Relaxed structures: SnCl2

In SnCl2, one Cl atom in 16 (3-fold site) was replaced by O or Br. All runs used one cell of 24 atoms, in which the atoms and the lattice relaxed.

O substituting for Cl (3-fold site) in SnCl2 (Pnma), 1 in 16, spin-polarized, relaxed in rev-vdW-DF2 (VASP):
24
Lattice="0 -8.7336 0 7.903 -4.3668 -0.7275 -0.6855 4.3668 9.1948" pbc="T T T"
Sn 5.794 -7.642 -0.053
Sn 5.474 -3.275 0.091
Cl 1.179 -3.275 0.747
Cl 4.004 -9.639 0.983
Cl 4.004 -5.644 0.983
Cl 1.265 -7.642 1.114
Cl 7.349 -9.916 2.471
Cl 7.349 -5.368 2.471
Cl 4.898 -7.642 3.369
Cl 4.528 -3.275 3.463
Sn 1.07 -7.642 3.616
Sn 1.573 -3.275 3.883
Sn 5.729 -5.504 4.782
Sn 5.729 -1.046 4.782
Cl 2.542 -5.744 4.911
Cl 2.542 -0.806 4.911
Cl -0.076 -3.275 6.045
Cl -0.201 1.092 6.124
Cl 3.428 -3.275 7.159
Cl 5.954 -5.646 7.722
Cl 5.954 -0.904 7.722
O 3.003 1.092 8.033
Sn 1.758 -5.879 8.139
Sn 1.758 -0.672 8.139

Br substituting for Cl (3-fold site) in SnCl2 (Pnma), 1 in 16, relaxed in rev-vdW-DF2 (VASP):
24
Lattice="0 -8.791 0 7.7332 -4.3955 0.041 0.0535 4.3955 9.2238" pbc="T T T"
Cl 1.143 -3.297 0.733
Cl 1.12 -7.692 0.774
Sn 5.66 -7.692 0.759
Sn 5.766 -3.297 0.809
Cl 3.737 -9.885 1.45
Cl 3.737 -5.499 1.45
Cl 7.569 -9.911 3.211
Cl 7.569 -5.474 3.211
Sn 1.776 -7.692 3.912
Cl 4.97 -7.692 3.91
Sn 1.816 -3.297 3.893
Cl 4.96 -3.297 3.912
Cl 2.74 -5.466 5.34
Cl 2.74 -1.128 5.34
Sn 5.936 -5.503 5.366
Sn 5.936 -1.09 5.366
Cl 0.127 -3.297 6.016
Cl 0.146 1.099 6.047
Br 4.145 1.099 7.681
Cl 4.109 -3.297 7.804
Sn 2.135 -5.489 8.533
Sn 2.135 -1.104 8.533
Cl 6.735 -5.494 8.564
Cl 6.735 -1.099 8.564
